Relaxed structures: LaScIn2O6

A uniaxial stress strained LaScIn2O6 along [11-20]. Positive strain is tensile. Indices refer to the conventional cell of the ordered crystal (R-3). The atoms and the rest of the lattice relaxed, so that the only stress is the imposed one.

LaScIn2O6 (R-3), relaxed in r2SCAN+rVV10:
{"group": "R-3", "cell": {"a": 5.516, "c": 17.094}, "sites": [["In", "6c", 0, 0, 0.1902], ["La", "3a", 0, 0, 0], ["O", "18f", 0.0107, 0.3648, 0.7678], ["Sc", "3b", 0, 0, 0.5]]}

LaScIn2O6 (R-3), -1.6% uniaxial strain along [11-20], relaxed in r2SCAN:
{"group": "P-1", "cell": {"a": 5.441, "b": 5.532, "c": 6.541, "alpha": 90.72, "beta": 114.25, "gamma": 119.45}, "sites": [["In", "2i", 0.3803, 0.1899, 0.5688], ["La", "1a", 0, 0, 0], ["O", "2i", 0.0973, 0.2215, 0.6966], ["O", "2i", 0.1837, 0.4029, 0.3038], ["O", "2i", 0.4733, 0.8785, 0.6962], ["Sc", "1g", 0, 0.5, 0.5]]}

LaScIn2O6 (R-3), -1.6% uniaxial strain along [11-20], relaxed in PBEsol:
{"group": "P-1", "cell": {"a": 5.425, "b": 5.517, "c": 6.501, "alpha": 90.72, "beta": 114.34, "gamma": 119.45}, "sites": [["In", "2i", 0.3813, 0.1904, 0.5704], ["La", "1a", 0, 0, 0], ["O", "2i", 0.0976, 0.2229, 0.6987], ["O", "2i", 0.1806, 0.4012, 0.3015], ["O", "2i", 0.474, 0.8775, 0.6983], ["Sc", "1g", 0, 0.5, 0.5]]}

LaScIn2O6 (R-3), -1.6% uniaxial strain along [11-20], relaxed in r2SCAN+rVV10:
{"group": "P-1", "cell": {"a": 5.427, "b": 5.519, "c": 6.518, "alpha": 90.72, "beta": 114.28, "gamma": 119.45}, "sites": [["In", "2i", 0.3809, 0.1902, 0.5697], ["La", "1a", 0, 0, 0], ["O", "2i", 0.0975, 0.2221, 0.6971], ["O", "2i", 0.183, 0.4027, 0.3032], ["O", "2i", 0.4732, 0.8783, 0.6968], ["Sc", "1g", 0, 0.5, 0.5]]}

LaScIn2O6 (R-3), -0.8% uniaxial strain along [11-20], relaxed in r2SCAN:
{"group": "P-1", "cell": {"a": 5.485, "b": 5.53, "c": 6.546, "alpha": 90.36, "beta": 114.61, "gamma": 119.73}, "sites": [["In", "2i", 0.38, 0.1899, 0.5691], ["La", "1a", 0, 0, 0], ["O", "2i", 0.0983, 0.2212, 0.6963], ["O", "2i", 0.1829, 0.403, 0.3039], ["O", "2i", 0.4742, 0.8784, 0.696], ["Sc", "1g", 0, 0.5, 0.5]]}

LaScIn2O6 (R-3), -0.8% uniaxial strain along [11-20], relaxed in PBEsol:
{"group": "P-1", "cell": {"a": 5.469, "b": 5.515, "c": 6.506, "alpha": 90.35, "beta": 114.7, "gamma": 119.73}, "sites": [["In", "2i", 0.381, 0.1904, 0.5707], ["La", "1a", 0, 0, 0], ["O", "2i", 0.0986, 0.2225, 0.6984], ["O", "2i", 0.1798, 0.4013, 0.3017], ["O", "2i", 0.475, 0.8774, 0.6982], ["Sc", "1g", 0, 0.5, 0.5]]}

LaScIn2O6 (R-3), -0.8% uniaxial strain along [11-20], relaxed in r2SCAN+rVV10:
{"group": "P-1", "cell": {"a": 5.471, "b": 5.517, "c": 6.523, "alpha": 90.36, "beta": 114.64, "gamma": 119.73}, "sites": [["In", "2i", 0.3806, 0.1902, 0.5701], ["La", "1a", 0, 0, 0], ["O", "2i", 0.0986, 0.2218, 0.6968], ["O", "2i", 0.1822, 0.4028, 0.3033], ["O", "2i", 0.4742, 0.8782, 0.6966], ["Sc", "1g", 0, 0.5, 0.5]]}

LaScIn2O6 (R-3), +0.8% uniaxial strain along [11-20], relaxed in r2SCAN:
{"group": "P-1", "cell": {"a": 5.529, "b": 5.529, "c": 6.538, "alpha": 65.19, "beta": 65.03, "gamma": 60.54}, "sites": [["In", "2i", 0.1896, 0.1906, 0.4299], ["La", "1a", 0, 0, 0], ["O", "2i", 0.1206, 0.4043, 0.6956], ["O", "2i", 0.2215, 0.8777, 0.3042], ["O", "2i", 0.4024, 0.7799, 0.6959], ["Sc", "1h", 0.5, 0.5, 0.5]]}

LaScIn2O6 (R-3), +0.8% uniaxial strain along [11-20], relaxed in PBEsol:
{"group": "P-1", "cell": {"a": 5.513, "b": 5.513, "c": 6.497, "alpha": 65.1, "beta": 64.94, "gamma": 60.54}, "sites": [["In", "2i", 0.1902, 0.1911, 0.4283], ["La", "1a", 0, 0, 0], ["O", "2i", 0.1215, 0.4026, 0.6978], ["O", "2i", 0.2228, 0.8767, 0.3021], ["O", "2i", 0.4006, 0.7786, 0.6981], ["Sc", "1h", 0.5, 0.5, 0.5]]}

LaScIn2O6 (R-3), +0.8% uniaxial strain along [11-20], relaxed in r2SCAN+rVV10:
{"group": "P-1", "cell": {"a": 5.515, "b": 5.515, "c": 6.514, "alpha": 65.16, "beta": 65.0, "gamma": 60.54}, "sites": [["In", "2i", 0.19, 0.191, 0.4288], ["La", "1a", 0, 0, 0], ["O", "2i", 0.1207, 0.4041, 0.6962], ["O", "2i", 0.2221, 0.8774, 0.3036], ["O", "2i", 0.4021, 0.7794, 0.6965], ["Sc", "1h", 0.5, 0.5, 0.5]]}

LaScIn2O6 (R-3), +1.6% uniaxial strain along [11-20], relaxed in r2SCAN:
{"group": "P-1", "cell": {"a": 5.529, "b": 5.529, "c": 6.526, "alpha": 65.34, "beta": 65.01, "gamma": 61.07}, "sites": [["In", "2i", 0.1894, 0.1914, 0.4293], ["La", "1a", 0, 0, 0], ["O", "2i", 0.1196, 0.4053, 0.6953], ["O", "2i", 0.2219, 0.8772, 0.3044], ["O", "2i", 0.4017, 0.7805, 0.6959], ["Sc", "1h", 0.5, 0.5, 0.5]]}

LaScIn2O6 (R-3), +1.6% uniaxial strain along [11-20], relaxed in PBEsol:
{"group": "P-1", "cell": {"a": 5.512, "b": 5.512, "c": 6.484, "alpha": 65.26, "beta": 64.93, "gamma": 61.07}, "sites": [["In", "2i", 0.1899, 0.1919, 0.4278], ["La", "1a", 0, 0, 0], ["O", "2i", 0.1205, 0.4036, 0.6975], ["O", "2i", 0.2233, 0.8762, 0.3023], ["O", "2i", 0.3999, 0.7792, 0.6981], ["Sc", "1h", 0.5, 0.5, 0.5]]}

LaScIn2O6 (R-3), +1.6% uniaxial strain along [11-20], relaxed in r2SCAN+rVV10:
{"group": "P-1", "cell": {"a": 5.515, "b": 5.515, "c": 6.501, "alpha": 65.31, "beta": 64.98, "gamma": 61.07}, "sites": [["In", "2i", 0.1897, 0.1918, 0.4282], ["La", "1a", 0, 0, 0], ["O", "2i", 0.1197, 0.4052, 0.6959], ["O", "2i", 0.2227, 0.8769, 0.3038], ["O", "2i", 0.4014, 0.78, 0.6965], ["Sc", "1h", 0.5, 0.5, 0.5]]}

LaScIn2O6 (R-3), +1.6% uniaxial strain along [11-20], other dimensions held, relaxed in r2SCAN:
{"group": "P-1", "cell": {"a": 5.551, "b": 5.551, "c": 6.551, "alpha": 65.15, "beta": 65.15, "gamma": 60.79}, "sites": [["In", "2i", 0.1894, 0.1908, 0.4302], ["La", "1a", 0, 0, 0], ["O", "2i", 0.1208, 0.4045, 0.6946], ["O", "2i", 0.2202, 0.8782, 0.3052], ["O", "2i", 0.4027, 0.7804, 0.6954], ["Sc", "1h", 0.5, 0.5, 0.5]]}

LaScIn2O6 (R-3), +1.6% uniaxial strain along [11-20], other dimensions held, relaxed in PBEsol:
{"group": "P-1", "cell": {"a": 5.535, "b": 5.535, "c": 6.51, "alpha": 65.06, "beta": 65.06, "gamma": 60.79}, "sites": [["In", "2i", 0.1899, 0.1913, 0.4287], ["La", "1a", 0, 0, 0], ["O", "2i", 0.1216, 0.4028, 0.6967], ["O", "2i", 0.2216, 0.8772, 0.3031], ["O", "2i", 0.4008, 0.7792, 0.6975], ["Sc", "1h", 0.5, 0.5, 0.5]]}

LaScIn2O6 (R-3), +1.6% uniaxial strain along [11-20], other dimensions held, relaxed in r2SCAN+rVV10:
{"group": "P-1", "cell": {"a": 5.538, "b": 5.538, "c": 6.528, "alpha": 65.12, "beta": 65.12, "gamma": 60.79}, "sites": [["In", "2i", 0.1897, 0.1912, 0.4292], ["La", "1a", 0, 0, 0], ["O", "2i", 0.1209, 0.4043, 0.6952], ["O", "2i", 0.2209, 0.878, 0.3046], ["O", "2i", 0.4024, 0.7799, 0.696], ["Sc", "1h", 0.5, 0.5, 0.5]]}
